Relaxed structures: Ir2RhCoAl4

In Ir2RhCoAl4, one Al atom in 16 (next to 6 Al, 3 Co, 4 Ir and 1 Rh) was replaced by Ga, Ge or Sn. All runs used one cell of 32 atoms, in which the atoms and the lattice relaxed.

Ir2RhCoAl4 (R-3m), relaxed in PBEsol:
{"group": "R-3m", "cell": {"a": 4.172, "c": 20.462}, "sites": [["Al", "6c", 0, 0, 0.1229], ["Al", "6c", 0, 0, 0.3732], ["Co", "3a", 0, 0, 0], ["Ir", "6c", 0, 0, 0.2507], ["Rh", "3b", 0, 0, 0.5]]}

Ir2RhCoAl4 (R-3m), relaxed in r2SCAN:
{"group": "R-3m", "cell": {"a": 4.177, "c": 20.495}, "sites": [["Al", "6c", 0, 0, 0.123], ["Al", "6c", 0, 0, 0.3734], ["Co", "3a", 0, 0, 0], ["Ir", "6c", 0, 0, 0.251], ["Rh", "3b", 0, 0, 0.5]]}

Ga substituting for Al (next to 6 Al, 3 Co, 4 Ir and 1 Rh) in Ir2RhCoAl4 (R-3m), 1 in 16, relaxed in PBEsol:
{"group": "R3m", "cell": {"a": 8.347, "c": 20.476}, "sites": [["Al", "3a", 0, 0, 0.1268], ["Al", "3a", 0, 0, 0.3771], ["Al", "3a", 0, 0, 0.6228], ["Al", "9b", 0.0001, 0.5, 0.8732], ["Al", "9b", 0.0011, 0.5005, 0.1266], ["Al", "9b", 0.1667, 0.3334, 0.7105], ["Al", "9b", 0.167, 0.334, 0.9565], ["Co", "3a", 0, 0, 0.5], ["Co", "9b", 0.0002, 0.5001, 0.5], ["Ga", "3a", 0, 0, 0.8728], ["Ir", "3a", 0, 0, 0.2493], ["Ir", "3a", 0, 0, 0.7502], ["Ir", "9b", 0.0006, 0.5003, 0.2494], ["Ir", "9b", 0.1667, 0.3334, 0.0841], ["Rh", "3a", 0, 0, 0.0002], ["Rh", "9b", 0.0001, 0.5001, 0]]}

Ga substituting for Al (next to 6 Al, 3 Co, 4 Ir and 1 Rh) in Ir2RhCoAl4 (R-3m), 1 in 16, relaxed in r2SCAN:
{"group": "R3m", "cell": {"a": 8.359, "c": 20.509}, "sites": [["Al", "3a", 0, 0, 0.1266], ["Al", "3a", 0, 0, 0.377], ["Al", "3a", 0, 0, 0.623], ["Al", "9b", 0.0001, 0.5, 0.8734], ["Al", "9b", 0.0011, 0.5005, 0.1264], ["Al", "9b", 0.1667, 0.3334, 0.7103], ["Al", "9b", 0.167, 0.3341, 0.9566], ["Co", "3a", 0, 0, 0.5], ["Co", "9b", 0.1667, 0.3334, 0.8333], ["Ga", "3a", 0, 0, 0.873], ["Ir", "3a", 0, 0, 0.249], ["Ir", "3a", 0, 0, 0.7505], ["Ir", "9b", 0.0007, 0.5004, 0.2491], ["Ir", "9b", 0.1667, 0.3334, 0.0844], ["Rh", "3a", 0, 0, 0.0002], ["Rh", "9b", 0.0002, 0.5001, 0]]}

Ge substituting for Al (next to 6 Al, 3 Co, 4 Ir and 1 Rh) in Ir2RhCoAl4 (R-3m), 1 in 16, spin-polarized, relaxed in PBEsol:
{"group": "R3m", "cell": {"a": 8.351, "c": 20.501}, "sites": [["Al", "3a", 0, 0, 0.1269], ["Al", "3a", 0, 0, 0.377], ["Al", "3a", 0, 0, 0.6224], ["Al", "9b", 0.0001, 0.5001, 0.3772], ["Al", "9b", 0.0039, 0.5019, 0.126], ["Al", "9b", 0.1667, 0.3334, 0.2065], ["Al", "9b", 0.1681, 0.3363, 0.9572], ["Co", "3a", 0, 0, 0.5002], ["Co", "9b", 0.004, 0.502, 0.5005], ["Ge", "3a", 0, 0, 0.8724], ["Ir", "3a", 0, 0, 0.2492], ["Ir", "3a", 0, 0, 0.751], ["Ir", "9b", 0.0005, 0.5003, 0.7507], ["Ir", "9b", 0.168, 0.336, 0.5824], ["Rh", "3a", 0, 0, 0.9997], ["Rh", "9b", 0.1673, 0.3345, 0.3331]]}

Ge substituting for Al (next to 6 Al, 3 Co, 4 Ir and 1 Rh) in Ir2RhCoAl4 (R-3m), 1 in 16, spin-polarized, relaxed in r2SCAN (doubtful):
{"group": "R3m", "cell": {"a": 8.384, "c": 20.587}, "sites": [["Al", "3a", 0, 0, 0.1225], ["Al", "3a", 0, 0, 0.6268], ["Al", "3a", 0, 0, 0.8768], ["Al", "9b", 0.0001, 0.5001, 0.877], ["Al", "9b", 0.0039, 0.5019, 0.6259], ["Al", "9b", 0.1667, 0.3335, 0.7067], ["Al", "9b", 0.1682, 0.3365, 0.4574], ["Co", "3a", 0, 0, 0], ["Co", "9b", 0.0025, 0.5013, 0.0004], ["Ge", "3a", 0, 0, 0.3724], ["Ir", "3a", 0, 0, 0.251], ["Ir", "3a", 0, 0, 0.7496], ["Ir", "9b", 0.0003, 0.5002, 0.2503], ["Ir", "9b", 0.1683, 0.3366, 0.0828], ["Rh", "3a", 0, 0, 0.4998], ["Rh", "9b", 0.1673, 0.3347, 0.8331]]}
